Relaxed structures: La3Ir2

In La3Ir2, every Ir atom was replaced by Co, Ni, Rh or Pt. Each began in the structure of La3Ir2, and the atoms and the lattice relaxed within its symmetry.

La3Ir2 (R-3), relaxed in r2SCAN (VASP):
{"group": "R-3", "cell": {"a": 8.908, "c": 17.532}, "sites": [["Ir", "18f", 0.0167, 0.6199, 0.572], ["La", "3a", 0, 0, 0], ["La", "6c", 0, 0, 0.1963], ["La", "18f", 0.0108, 0.2685, 0.5934]]}

La3Ir2 (R-3), relaxed in BLYP (SIESTA):
{"group": "R-3", "cell": {"a": 9.069, "c": 17.839}, "sites": [["Ir", "18f", 0.0146, 0.6194, 0.5724], ["La", "3a", 0, 0, 0], ["La", "6c", 0, 0, 0.1973], ["La", "18f", 0.0121, 0.2663, 0.5936]]}

La3Co2 (R-3), relaxed in PBEsol (VASP):
{"group": "R-3", "cell": {"a": 8.659, "c": 15.943}, "sites": [["Co", "18f", 0.0177, 0.5973, 0.5656], ["La", "3a", 0, 0, 0], ["La", "6c", 0, 0, 0.2083], ["La", "18f", 0.0254, 0.2651, 0.5917]]}

La3Co2 (R-3), relaxed in BLYP (SIESTA):
{"group": "R-3", "cell": {"a": 9.204, "c": 16.271}, "sites": [["Co", "18f", 0.0205, 0.5816, 0.5608], ["La", "3a", 0, 0, 0], ["La", "6c", 0, 0, 0.2144], ["La", "18f", 0.0399, 0.2707, 0.5935]]}

La3Ni2 (R-3), relaxed in PBEsol (VASP):
{"group": "R-3", "cell": {"a": 8.758, "c": 16.29}, "sites": [["La", "3a", 0, 0, 0], ["La", "6c", 0, 0, 0.2088], ["La", "18f", 0.0224, 0.262, 0.591], ["Ni", "18f", 0.0226, 0.6021, 0.5639]]}

La3Ni2 (R-3), relaxed in BLYP (SIESTA):
{"group": "R-3", "cell": {"a": 9.181, "c": 16.494}, "sites": [["La", "3a", 0, 0, 0], ["La", "6c", 0, 0, 0.212], ["La", "18f", 0.0302, 0.2638, 0.5917], ["Ni", "18f", 0.0235, 0.598, 0.5623]]}

La3Rh2 (R-3), relaxed in BLYP (SIESTA):
{"group": "R-3", "cell": {"a": 9.161, "c": 17.556}, "sites": [["La", "3a", 0, 0, 0], ["La", "6c", 0, 0, 0.2018], ["La", "18f", 0.0169, 0.2633, 0.5929], ["Rh", "18f", 0.0167, 0.6161, 0.5727]]}

La3Pt2 (R-3), relaxed in BLYP (SIESTA):
{"group": "R-3", "cell": {"a": 9.292, "c": 17.799}, "sites": [["La", "3a", 0, 0, 0], ["La", "6c", 0, 0, 0.1992], ["La", "18f", 0.0145, 0.261, 0.5918], ["Pt", "18f", 0.013, 0.6152, 0.5728]]}

La3Co2 (R-3), held on the lattice of La3Ir2, relaxed in r2SCAN (VASP):
{"group": "R-3", "cell": {"a": 8.907, "c": 17.537}, "sites": [["Co", "18f", 0.0225, 0.5555, 0.5611], ["La", "3a", 0, 0, 0], ["La", "6c", 0, 0, 0.2174], ["La", "18f", 0.0476, 0.4312, 0.2593]]}

La3Co2 (R-3), held on the lattice of La3Ir2, relaxed in PBEsol (VASP):
{"group": "R-3", "cell": {"a": 8.813, "c": 17.076}, "sites": [["Co", "18f", 0.0235, 0.5694, 0.5619], ["La", "3a", 0, 0, 0], ["La", "6c", 0, 0, 0.2145], ["La", "18f", 0.0472, 0.2806, 0.5927]]}

La3Co2 (R-3), held on the lattice of La3Ir2, relaxed in BLYP (SIESTA):
{"group": "R-3", "cell": {"a": 9.069, "c": 17.838}, "sites": [["Co", "18f", 0.0235, 0.5541, 0.5619], ["La", "3a", 0, 0, 0], ["La", "6c", 0, 0, 0.2167], ["La", "18f", 0.0464, 0.2812, 0.5935]]}
